Computed properties of Bi2InSbS2Te4 (Pm)

This crystal was derived from BiSbSTe2 (R3m; itself made from Sb2Te3 by substitution) by replacing 50% of the Sb by In in an ordered pattern.

How was it computed?
The geometry is from PBE+D3(BJ) (our DFT code, 420 eV cutoff) under symmetry constraints. Single-point runs followed with the hybrid HSE06@PBE (GPAW).

Computing times, on virtual CPUs of a shared Intel Xeon (Granite Rapids) server
Method | k-points | One run
PBE+D3(BJ) (our DFT code) | 6×4×3 | 3.4 min on 1 CPU
r2SCAN+rVV10 (our DFT code) | 6×4×3 | 67 s on 2 CPUs
HSE06@PBE (GPAW) | 4×2×2 | not given
One run is the wall time to compute the 10-atom cell from scratch, at fixed geometry with those k-points, plus any analysis of its bands, orbitals and charges, which differs between methods.

The HSE06@PBE k-mesh misses a band edge, which was reached by a step of 0.15 eV along the PBE+D3(BJ) bands. Spin-orbit coupling is left out of the properties listed below, though the crystal holds Bi and Te. The formation energy's elemental references include the S8 molecule.

What does the calculation predict?
Property | PBE+D3(BJ) | HSE06@PBE
Band gap (eV) | 0.38 | 0.70
Formation energy (eV/atom) | −0.308 | n/a
Volume per atom (Å³) | 29.43 | n/a
Bulk modulus (GPa) | 35 | n/a

In PBE+D3(BJ) the gap is indirect; the valence edge is mainly Te p and S p.

What is known of its stability?
At 0 K, PBE+D3(BJ) finds no imaginary vibration at the zone centre. Its PBE+D3(BJ) energy of mixing from BiSbSTe2 and BiInSTe2 in the R3m structure is −5 meV/atom.

Where are the atoms?
data_Bi2InSbS2Te4
_symmetry_space_group_name_H-M 'Pm'
_symmetry_Int_Tables_number 6
_cell_length_a 7.29
_cell_length_b 4.175
_cell_length_c 9.969
_cell_angle_alpha 90
_cell_angle_beta 104.03
_cell_angle_gamma 90
loop_
_atom_site_label
_atom_site_fract_x
_atom_site_fract_y
_atom_site_fract_z
S1 0.9805 0 0.0128
S2 0.5237 0.5 0.0075
In1 0.8866 0.5 0.1711
Sb1 0.4015 0 0.1801
Te1 0.2114 0 0.6415
Te2 0.7159 0.5 0.6382
Te3 0.7829 0 0.3456
Te4 0.2798 0.5 0.3475
Bi1 0.1046 0.5 0.8254
Bi2 0.6129 0 0.8303